Relaxed structures: CoCuAl3

In CoCuAl3, every Co atom was replaced by Ni, Ag or Ir. Each began in the structure of CoCuAl3, and the atoms and the lattice relaxed within its symmetry.

IrCuAl3 (P3m1), relaxed in PBEsol (VASP):
{"group": "P3m1", "cell": {"a": 4.176, "c": 5.031}, "sites": [["Al", "1a", 0, 0, 0.3649], ["Al", "1b", "1/3", "2/3", 0.9612], ["Al", "1c", "2/3", "1/3", 0.6521], ["Cu", "1c", "2/3", "1/3", 0.159], ["Ir", "1a", 0, 0, 0.8628]]}

IrCuAl3 (P3m1), held on the lattice of CoCuAl3, relaxed in PBEsol (VASP):
{"group": "P3m1", "cell": {"a": 4.04, "c": 4.896}, "sites": [["Al", "1a", 0, 0, 0.3623], ["Al", "1b", "1/3", "2/3", 0.9763], ["Al", "1c", "2/3", "1/3", 0.646], ["Cu", "1c", "2/3", "1/3", 0.1574], ["Ir", "1a", 0, 0, 0.8581]]}
